Computed properties of TiTaWPt (P4mm)

This crystal was derived from TiTaWRu (P4mm) by replacing Ru by Pt.

How was it computed?
r2SCAN: meta-GGA DFT (our DFT code), gave the structure
PBEsol: plane-wave DFT (our DFT code), relaxed for itself

Computing times, on virtual CPUs of a shared AMD EPYC server
Method | k-points | One run
r2SCAN (our DFT code) | 12×12×6 | 45 s on 1 CPU
PBEsol (our DFT code) | 12×12×6 | 34 s on 1 CPU
TPSS (Quantum ESPRESSO) | 12×12×6 | not given
HSE06 (our DFT code) | 10×10×5 | 54 s on 4 CPUs
N12-SX (VASP) | 10×10×6 | not given
One run is the wall time to compute the 4-atom cell from scratch, at fixed geometry with those k-points, plus any analysis of its bands, orbitals and charges, which differs between methods. N12-SX (VASP) takes its exact exchange from every second k-point along each axis.

The plasma energy is the unscreened one, from the bands' slopes on the Fermi surface, which was sampled on a fine grid of its own, and not on the k-mesh. It is not the plasmon's energy, which is shifted by transitions between bands. Among metals that have been measured, Drude fits to optical data mostly come within 10% of such values for simple and noble metals. They are up to about 40% lower for transition metals and their compounds, and lower still for strongly correlated ones. The mean over directions is a root mean square. Spin-orbit coupling can matter with Pt, Ta and W: in tests on metals with 5d elements, it lowered the plasma energy by 5% typically and 17% at most. The product ρλ of resistivity and mean free path follows from the Fermi surface alone, which was sampled on a fine grid of its own, and not on the k-mesh. It assumes one mean free path λ for all electrons, and gives neither ρ nor λ by itself. The smaller it is, the less resistivity a thin film's or wire's surfaces add. As a guide to real films it is rough: among metals that have been measured, fits to resistivity against thickness match it for some, and are larger for most, at times tenfold. The mean over directions is a harmonic one. Spin-orbit coupling can matter with Pt, Ta and W: in tests on W and Pt, it raised ρλ by 10 to 25%.

Where are the atoms?
data_TiTaWPt
_symmetry_space_group_name_H-M 'P4mm'
_symmetry_Int_Tables_number 99
_cell_length_a 3.235
_cell_length_b 3.235
_cell_length_c 6.203
_cell_angle_alpha 90
_cell_angle_beta 90
_cell_angle_gamma 90
loop_
_atom_site_label
_atom_site_fract_x
_atom_site_fract_y
_atom_site_fract_z
Ti1 0 0 0.9935
Pt1 0.5 0.5 0.2441
Ta1 0 0 0.5065
W1 0.5 0.5 0.7512

What is known of its stability?
At 0 K, PBEsol in the program VASP finds no imaginary vibration at the zone centre, though the machine-learned potential MACE-MPA-0 finds it unstable, with imaginary vibration in a supercell of 16 atoms (down to 53i cm⁻¹).

What does the calculation predict?
Method | Formation energy (eV/atom) | Volume per atom (Å³) | Drude plasma energy (mean over directions), in eV | Resistivity times mean free path, ρλ (mean over directions), in 10⁻¹⁶ Ω m²
r2SCAN | −0.472 | 16.23 | 4.43 | 12.5
PBEsol | −0.442 | 15.94 | 4.54 | 11.4

It has no band gap in r2SCAN. It has none in HSE06 or N12-SX either. VdW-DF2 in the program VASP disagrees on the volume per atom, giving 17.56 Å³.